Relaxed structures: Sn4SiGe5

Hydrostatic pressure was applied to Sn4SiGe5. The atoms and the lattice relaxed at each pressure.

Sn4SiGe5 (R3m), relaxed in r2SCAN (our DFT code):
{"group": "R3m", "cell": {"a": 4.249, "c": 52.392}, "sites": [["Ge", "3a", 0, 0, 0.2418], ["Ge", "3a", 0, 0, 0.4076], ["Ge", "3a", 0, 0, 0.4546], ["Ge", "3a", 0, 0, 0.802], ["Ge", "3a", 0, 0, 0.8493], ["Si", "3a", 0, 0, 0.1959], ["Sn", "3a", 0, 0, 0.0028], ["Sn", "3a", 0, 0, 0.0566], ["Sn", "3a", 0, 0, 0.5928], ["Sn", "3a", 0, 0, 0.6466]]}

Sn4SiGe5 (R3m), relaxed in PBEsol (our DFT code):
{"group": "R3m", "cell": {"a": 4.23, "c": 52.473}, "sites": [["Ge", "3a", 0, 0, 0.2415], ["Ge", "3a", 0, 0, 0.4078], ["Ge", "3a", 0, 0, 0.4548], ["Ge", "3a", 0, 0, 0.8021], ["Ge", "3a", 0, 0, 0.8493], ["Si", "3a", 0, 0, 0.1958], ["Sn", "3a", 0, 0, 0.0031], ["Sn", "3a", 0, 0, 0.0567], ["Sn", "3a", 0, 0, 0.5926], ["Sn", "3a", 0, 0, 0.6462]]}

Sn4SiGe5 (R3m), relaxed in BEEF-vdW (VASP):
{"group": "R3m", "cell": {"a": 4.325, "c": 53.695}, "sites": [["Ge", "3a", 0, 0, 0.1506], ["Ge", "3a", 0, 0, 0.1977], ["Ge", "3a", 0, 0, 0.5452], ["Ge", "3a", 0, 0, 0.5922], ["Ge", "3a", 0, 0, 0.7586], ["Si", "3a", 0, 0, 0.804], ["Sn", "3a", 0, 0, 0.3539], ["Sn", "3a", 0, 0, 0.4076], ["Sn", "3a", 0, 0, 0.9432], ["Sn", "3a", 0, 0, 0.997]]}

Sn4SiGe5 (R3m), relaxed in HSE06 (our DFT code):
{"group": "R3m", "cell": {"a": 4.249, "c": 52.349}, "sites": [["Ge", "3a", 0, 0, 0.242], ["Ge", "3a", 0, 0, 0.4074], ["Ge", "3a", 0, 0, 0.4545], ["Ge", "3a", 0, 0, 0.802], ["Ge", "3a", 0, 0, 0.8494], ["Si", "3a", 0, 0, 0.196], ["Sn", "3a", 0, 0, 0.0027], ["Sn", "3a", 0, 0, 0.0565], ["Sn", "3a", 0, 0, 0.5929], ["Sn", "3a", 0, 0, 0.6467]]}

Sn4SiGe5 (R3m), at 0.5 GPa, relaxed in r2SCAN (our DFT code):
{"group": "R3m", "cell": {"a": 4.236, "c": 52.245}, "sites": [["Ge", "3a", 0, 0, 0.2418], ["Ge", "3a", 0, 0, 0.4076], ["Ge", "3a", 0, 0, 0.4546], ["Ge", "3a", 0, 0, 0.802], ["Ge", "3a", 0, 0, 0.8493], ["Si", "3a", 0, 0, 0.1959], ["Sn", "3a", 0, 0, 0.0028], ["Sn", "3a", 0, 0, 0.0567], ["Sn", "3a", 0, 0, 0.5928], ["Sn", "3a", 0, 0, 0.6466]]}

Sn4SiGe5 (R3m), at 0.5 GPa, relaxed in PBEsol (our DFT code):
{"group": "R3m", "cell": {"a": 4.217, "c": 52.317}, "sites": [["Ge", "3a", 0, 0, 0.2415], ["Ge", "3a", 0, 0, 0.4078], ["Ge", "3a", 0, 0, 0.4548], ["Ge", "3a", 0, 0, 0.8021], ["Ge", "3a", 0, 0, 0.8494], ["Si", "3a", 0, 0, 0.1957], ["Sn", "3a", 0, 0, 0.0032], ["Sn", "3a", 0, 0, 0.0568], ["Sn", "3a", 0, 0, 0.5926], ["Sn", "3a", 0, 0, 0.6462]]}

Sn4SiGe5 (R3m), at 0.5 GPa, relaxed in HSE06 (our DFT code):
{"group": "R3m", "cell": {"a": 4.236, "c": 52.215}, "sites": [["Ge", "3a", 0, 0, 0.1506], ["Ge", "3a", 0, 0, 0.198], ["Ge", "3a", 0, 0, 0.5455], ["Ge", "3a", 0, 0, 0.5926], ["Ge", "3a", 0, 0, 0.758], ["Si", "3a", 0, 0, 0.804], ["Sn", "3a", 0, 0, 0.3534], ["Sn", "3a", 0, 0, 0.4071], ["Sn", "3a", 0, 0, 0.9435], ["Sn", "3a", 0, 0, 0.9973]]}

Sn4SiGe5 (R3m), at 1 GPa, relaxed in r2SCAN (our DFT code):
{"group": "R3m", "cell": {"a": 4.224, "c": 52.111}, "sites": [["Ge", "3a", 0, 0, 0.2417], ["Ge", "3a", 0, 0, 0.4076], ["Ge", "3a", 0, 0, 0.4546], ["Ge", "3a", 0, 0, 0.802], ["Ge", "3a", 0, 0, 0.8493], ["Si", "3a", 0, 0, 0.1959], ["Sn", "3a", 0, 0, 0.0029], ["Sn", "3a", 0, 0, 0.0567], ["Sn", "3a", 0, 0, 0.5928], ["Sn", "3a", 0, 0, 0.6465]]}

Sn4SiGe5 (R3m), at 1 GPa, relaxed in PBEsol (our DFT code):
{"group": "R3m", "cell": {"a": 4.205, "c": 52.163}, "sites": [["Ge", "3a", 0, 0, 0.2414], ["Ge", "3a", 0, 0, 0.4079], ["Ge", "3a", 0, 0, 0.4549], ["Ge", "3a", 0, 0, 0.8021], ["Ge", "3a", 0, 0, 0.8494], ["Si", "3a", 0, 0, 0.1956], ["Sn", "3a", 0, 0, 0.0032], ["Sn", "3a", 0, 0, 0.0568], ["Sn", "3a", 0, 0, 0.5926], ["Sn", "3a", 0, 0, 0.6461]]}

Sn4SiGe5 (R3m), at 1 GPa, relaxed in HSE06 (our DFT code):
{"group": "R3m", "cell": {"a": 4.224, "c": 52.085}, "sites": [["Ge", "3a", 0, 0, 0.2419], ["Ge", "3a", 0, 0, 0.4074], ["Ge", "3a", 0, 0, 0.4546], ["Ge", "3a", 0, 0, 0.802], ["Ge", "3a", 0, 0, 0.8494], ["Si", "3a", 0, 0, 0.196], ["Sn", "3a", 0, 0, 0.0028], ["Sn", "3a", 0, 0, 0.0565], ["Sn", "3a", 0, 0, 0.5929], ["Sn", "3a", 0, 0, 0.6466]]}

Sn4SiGe5 (R3m), at 2 GPa, relaxed in r2SCAN (our DFT code):
{"group": "R3m", "cell": {"a": 4.201, "c": 51.861}, "sites": [["Ge", "3a", 0, 0, 0.2417], ["Ge", "3a", 0, 0, 0.4077], ["Ge", "3a", 0, 0, 0.4547], ["Ge", "3a", 0, 0, 0.802], ["Ge", "3a", 0, 0, 0.8493], ["Si", "3a", 0, 0, 0.1958], ["Sn", "3a", 0, 0, 0.003], ["Sn", "3a", 0, 0, 0.0567], ["Sn", "3a", 0, 0, 0.5928], ["Sn", "3a", 0, 0, 0.6464]]}

Sn4SiGe5 (R3m), at 2 GPa, relaxed in PBEsol (our DFT code):
{"group": "R3m", "cell": {"a": 4.181, "c": 51.863}, "sites": [["Ge", "3a", 0, 0, 0.2413], ["Ge", "3a", 0, 0, 0.408], ["Ge", "3a", 0, 0, 0.455], ["Ge", "3a", 0, 0, 0.8021], ["Ge", "3a", 0, 0, 0.8494], ["Si", "3a", 0, 0, 0.1955], ["Sn", "3a", 0, 0, 0.0033], ["Sn", "3a", 0, 0, 0.0568], ["Sn", "3a", 0, 0, 0.5925], ["Sn", "3a", 0, 0, 0.646]]}

Sn4SiGe5 (R3m), at 2 GPa, relaxed in BEEF-vdW (VASP):
{"group": "R3m", "cell": {"a": 4.265, "c": 53.02}, "sites": [["Ge", "3a", 0, 0, 0.2413], ["Ge", "3a", 0, 0, 0.4079], ["Ge", "3a", 0, 0, 0.4548], ["Ge", "3a", 0, 0, 0.8023], ["Ge", "3a", 0, 0, 0.8494], ["Si", "3a", 0, 0, 0.1958], ["Sn", "3a", 0, 0, 0.0032], ["Sn", "3a", 0, 0, 0.0568], ["Sn", "3a", 0, 0, 0.5925], ["Sn", "3a", 0, 0, 0.646]]}

Sn4SiGe5 (R3m), at 2 GPa, relaxed in HSE06 (our DFT code):
{"group": "R3m", "cell": {"a": 4.201, "c": 51.844}, "sites": [["Ge", "3a", 0, 0, 0.2419], ["Ge", "3a", 0, 0, 0.4075], ["Ge", "3a", 0, 0, 0.4546], ["Ge", "3a", 0, 0, 0.802], ["Ge", "3a", 0, 0, 0.8494], ["Si", "3a", 0, 0, 0.1959], ["Sn", "3a", 0, 0, 0.0028], ["Sn", "3a", 0, 0, 0.0565], ["Sn", "3a", 0, 0, 0.5929], ["Sn", "3a", 0, 0, 0.6465]]}
